Sr2NiAu3Zn4 (Amm2)

This crystal was modelled from SrAu2Zn2 (I4/mmm) by replacing 25% of the Au by Ni in an ordered pattern.

The DFT code relaxed the cell in r2SCAN, with the DFT code's soft PAW datasets, plane waves to 500 eV, Gaussian smearing of 0.1 eV. A copy was also relaxed with the hybrid HSE06, PBEsol and the machine-learned potential MACE-MPA-0.

Computing times, on virtual CPUs of a shared AMD EPYC server
Method | k-points | One run
r2SCAN | 5×5×5 | 87 s on 1 CPU
PBEsol | 5×5×5 | 50 s on 1 CPU
r2SCAN+rVV10 | 5×5×5 | 62 s on 1 CPU
HSE06 | 5×5×5 | 75 s on 6 CPUs
MACE-MPA-0 | n/a | under 1 s on 1 CPU
One run is the wall time to compute the 10-atom cell from scratch, at fixed geometry with those k-points, plus any analysis of its bands, orbitals and charges, which differs between methods.

The properties listed below are for a state with no moment on Ni. HSE06 tends to make a metal's bands too wide and its moments too large, so a GGA is often nearer to measurement. The density of states is a broadened average over interpolated bands, and can be 20% or more from the value at the Fermi level itself.

data_Sr2NiAu3Zn4
_symmetry_space_group_name_H-M 'Amm2'
_symmetry_Int_Tables_number 38
_cell_length_a 6.121
_cell_length_b 6.04
_cell_length_c 11.014
_cell_angle_alpha 90
_cell_angle_beta 90
_cell_angle_gamma 90
loop_
_atom_site_label
_atom_site_fract_x
_atom_site_fract_y
_atom_site_fract_z
Zn1 0.2741 0.2289 0.2439
Sr1 0 0 0.9963
Sr2 0.5 0 0.5069
Ni1 0.5 0 0.1159
Au1 0 0 0.6381
Au2 0 0 0.3797
Au3 0.5 0 0.8876

Property | r2SCAN | HSE06 | PBEsol | MACE-MPA-0
Formation energy (eV/atom) | −0.459 | −0.408 | −0.408 | −0.443
Volume per atom (Å³) | 20.36 | 20.92 | 19.86 | 21.13
Bulk modulus (GPa) | n/a | n/a | 77 | 60
Density of states within 0.4 eV of E_F (states/eV per atom) | 0.45 | 0.39 | 0.47 | n/a
Shear modulus (GPa) | n/a | n/a | 19 | 17
Debye temperature from elasticity (K) | n/a | n/a | 179 | 173

It has no band gap in r2SCAN. It has none in HSE06 either.

At 0 K, r2SCAN finds no imaginary vibration at the zone centre, though MACE-MPA-0 finds a vibration that is very soft or unstable. Its r2SCAN energy of mixing from SrAu2Zn2 and SrNi2Zn2 in the I4/mmm structure is −12 meV/atom.